Computed properties of Sn6S5Se (C2/m)

This crystal was modelled from Pb6S5Se (C2/m; itself made from PbS by substitution) by replacing Pb by Sn.

Structure relaxed by PBE in the program GPAW. Relaxed separately: the machine-learned potential SevenNet-0.

Computing times, on virtual CPUs of a shared server
Method | k-points | One run
PBE (GPAW) | 6×6×4 | 3.5 min on 8 CPUs
r2SCAN (VASP) | 6×6×4 | not given
SevenNet-0 | n/a | under 1 s on 1 CPU
One run is the wall time to compute the 12-atom cell from scratch, at fixed geometry with those k-points, plus any analysis of its bands, orbitals and charges, which differs between methods.

A machine-learned potential finds that this structure, once disturbed, distorts and gains at least 23 meV per atom. The formation energy's elemental references include the S8 molecule.

The crystal is monoclinic, C2/m (No. 12), with a = 13.130 Å, b = 5.881 Å, c = 8.304 Å, β = 108.4°. Its sites are S 4i (0.1645, 0, 0.833), 2b (0, 1/2, 0), 4i (0.1670, 0, 0.333); Se 2d (0, 1/2, 1/2); Sn 2a (0, 0, 0), 4i (0.3294, 0, 0.669), 2c (0, 0, 1/2), 4i (0.3310, 0, 0.161).

Property | Method and value
Formation energy (eV/atom) | PBE gives −0.409, SevenNet-0 gives −0.406
Volume per atom (Å³) | PBE gives 25.35, SevenNet-0 gives 25.53

It has no band gap in PBE. Local-orbital PBE in the program SIESTA disagrees on the formation energy, giving −0.540 eV/atom.

At 0 K, SevenNet-0 finds it unstable, with imaginary vibration at the zone centre (down to 117i cm⁻¹).